Crystal record: Ca3SmMn4O12 (Pm)

The starting structure is Materials Project mp-1227761.

Method
VASP relaxed the atoms and the lattice in PBE+U, with PBE PAW potentials (O, Ca_pv, Mn_pv, Sm_3), a 520 eV cutoff, Gaussian smearing of 0.05 eV, U = 3.9 eV on Mn d and 4×3×4 k-points along the computed cell's own vectors. r2SCAN was run once at that geometry, with no U, from the same starting spins. The spins are collinear and spin–orbit coupling is left out, so no moment has an orbital part. An atom's moment is the part within a sphere round it, so the atoms' moments needn't add up to the cell's. In a test, such moments on V to Ni lay typically 0.2 to 0.4 μB from measured ordered moments. In a test, a search of spin orders like the one below ended with antiparallel spins for three in four known antiferromagnets, and with parallel ones for seven in eight ferromagnets.

Computing times, on virtual CPUs of a shared server
Method | k-points | Work | Runs | Total CPU time
PBE+U (VASP) | 4×3×4 | 1 cell of 20 atoms, relaxed | 5 | 76 min
r2SCAN (VASP) | 4×3×4 | 1 cell of 20 atoms, fixed geometry | 1 | 30 min
A total includes any relaxation, mostly from another method's geometry, and further runs for band edges, spin states, other properties or references, whose cells and meshes can differ.

The 4f electrons of Sm are frozen in the core, as in Sm³⁺, so no computed moment includes theirs. By Hund's rules the free ion has 0.71 μB, from spin and orbit together, and a crystal's field can lower that. In a metal, r2SCAN tends to overstate moments. The PBE+U formation energy is against the pure elements, each relaxed by the same method but with no U on Mn. It includes the fitted corrections of Wang et al. (2021) that the Materials Project uses: −0.687 eV for each O and −1.668 eV for each Mn. In a test on known compounds, such values lay typically 0.05 eV per atom from measured enthalpies, and over 0.18 in one case of ten. It doesn't show whether the crystal is stable against other compounds.

Structure
The crystal is monoclinic (Pm). Its 20-atom cell in fractional coordinates:
a, b, c = 5.362, 7.612, 5.452 Å; α, β, γ = 90°, 89.86°, 90°
O 0.2141 0.298 0.2148
O 0.2921 0.7083 0.7089
O 0.7927 0.7926 0.7913
O 0.7035 0.2136 0.2948
O 0.7927 0.2074 0.7913
O 0.7035 0.7864 0.2948
O 0.2141 0.702 0.2148
O 0.2921 0.2917 0.7089
O 0.5794 0.5 0.0156
O 0.921 0.5 0.52
O 0.4175 0 0.9805
O 0.0798 0 0.4736
Ca 0.0101 0.5 0.9534
Ca 0.5092 0 0.5459
Ca 0.9888 0 0.0447
Mn 0.5007 0.2471 0.9977
Mn 0.9989 0.7531 0.5003
Mn 0.5007 0.7529 0.9977
Mn 0.9989 0.2469 0.5003
Sm 0.4901 0.5 0.4506

Spin moments in μB, without the 4f electrons of Sm, in the same order of atoms:
PBE+U: −0.08 −0.07 −0.07 −0.07 −0.07 −0.07 −0.08 −0.07 −0.07 −0.07 −0.07 −0.07 0.01 0.01 0.01 3.40 3.41 3.40 3.41 0.02
r2SCAN: −0.01 0.00 0.01 0.00 0.01 0.00 −0.01 0.00 0.00 0.00 0.01 0.01 0.01 0.01 0.01 3.15 3.15 3.15 3.15 0.01

Results
Net spin moment of the 20-atom cell, without the 4f electrons of Sm: PBE+U gives 13.00 μB, r2SCAN gives 13.00 μB
Formation energy: PBE+U gives −2.651 eV/atom
Volume: PBE+U gives 11.13 Å³ per atom

In PBE+U the state given has parallel spins, and no gap or one of under 0.1 eV. Its spins started with sizes of 5 μB on Mn. The crystal was first relaxed from a start with parallel spins, and two other patterns of signs were then tried at that geometry. The first state is the one given. The nearest other had antiparallel spins that cancel, and lay 34 meV per atom of Mn above it. An order that wasn't tried may lie lower. The relaxation kept the symmetry of the atoms and their starting spins. Any distortions of under 0.02 Å were then averaged out.